Computed properties of AuSbSe2 (R3m)

AuSbSe2 was modelled from AuSbTe2 (R3m; itself made from PtTe by substitution) by replacing Te by Se.

VASP relaxed the cell in PBEsol, with PBE PAW potentials (Se, Sb, Au), a 450 eV cutoff, Gaussian smearing of 0.1 eV. A copy was also relaxed with the machine-learned potential MACE-MPA-0.

Computing times, on virtual CPUs of a shared server
Method | k-points | One run
PBEsol (VASP) | 10×10×10 | 1.7 min on 1 CPU
r2SCAN (VASP) | 10×10×10 | 4.3 min on 1 CPU
MACE-MPA-0 | n/a | under 1 s on 1 CPU
One run is the wall time to compute the 4-atom cell from scratch, at fixed geometry with those k-points, plus any analysis of its bands, orbitals and charges, which differs between methods.

The density of states is a broadened average over interpolated bands, and can be 20% or more from the value at the Fermi level itself. The Fermi velocity is from interpolated bands, which at times puts it 10 to 20% too low.

The crystal is trigonal (R3m). Its primitive cell in fractional coordinates:
a, b, c = 3.957, 3.957, 7.006 Å; α, β, γ = 106.4°, 90°, 60°
Sb 0.6312 0.7375 0.1063
Se 0.1107 0.7787 0.668
Se 0.8787 0.2426 0.3639
Au 0.3794 0.2412 0.8618

At 0 K, MACE-MPA-0 finds no imaginary vibration in a supercell of 16 atoms.

Property | PBEsol | MACE-MPA-0
Formation energy (eV/atom) | −0.074 | −0.081
Volume per atom (Å³) | 22.45 | 26.92
Bulk modulus (GPa) | n/a | 15
Density of states at E_F (states/eV per atom) | 0.56 | n/a
Mean Fermi velocity (10⁵ m/s) | 7.1 | n/a

It has no band gap in PBEsol.